In2BAlSb4 (Pm)

This crystal was derived from In2GaAlP4 (Pm; itself made from InP by substitution) by replacing P by Sb, then replacing Ga by B.

Structure relaxed by r2SCAN in our DFT code. Relaxed separately: PBEsol (our DFT code) and the machine-learned potential PET-MAD-S 1.6.

Computing times, on virtual CPUs of a shared AMD EPYC server
Method | k-points | One run
r2SCAN (our DFT code) | 5×9×5 | 2.1 min on 1 CPU
PBEsol (our DFT code) | 5×9×5 | 83 s on 1 CPU
r2SCAN+SOC (our DFT code) | 5×9×5 | 2.6 min on 16 CPUs
HSE06 (VASP) | 6×8×6 | not given
PET-MAD-S 1.6 | n/a | under 1 s on 1 CPU
One run is the wall time to compute the 8-atom cell from scratch, at fixed geometry with those k-points, plus any analysis of its bands, orbitals and charges, which differs between methods. HSE06 (VASP) takes its exact exchange from every second k-point along each axis.

The density of states is a broadened average over interpolated bands, and can be 20% or more from the value at the Fermi level itself.

data_In2BAlSb4
_symmetry_space_group_name_H-M 'Pm'
_symmetry_Int_Tables_number 6
_cell_length_a 7.538
_cell_length_b 4.329
_cell_length_c 7.604
_cell_angle_alpha 90
_cell_angle_beta 109.56
_cell_angle_gamma 90
loop_
_atom_site_label
_atom_site_fract_x
_atom_site_fract_y
_atom_site_fract_z
Al1 0.5019 0 0.4988
Sb1 0.6603 0.5 0.397
Sb2 0.1118 0 0.4022
Sb3 0.6202 0 0.8609
Sb4 0.1076 0.5 0.8282
B1 0.9974 0.5 0.5027
In1 0.0041 0 0.0047
In2 0.4966 0.5 0.0055

Property | r2SCAN | PBEsol | PET-MAD-S 1.6
Formation energy (eV/atom) | 0.083 | 0.202 | 0.076
Volume per atom (Å³) | 29.22 | 28.65 | 28.81
Bulk modulus (GPa) | n/a | n/a | 51
Density of states at E_F (states/eV per atom) | 0.06 | 0.10 | n/a
Highest phonon at Γ (cm⁻¹) | 472 | 473 | 480

It has no band gap in r2SCAN. It has none in HSE06 either.

At 0 K, r2SCAN finds no imaginary vibration at the zone centre. In r2SCAN it is unstable against its elements.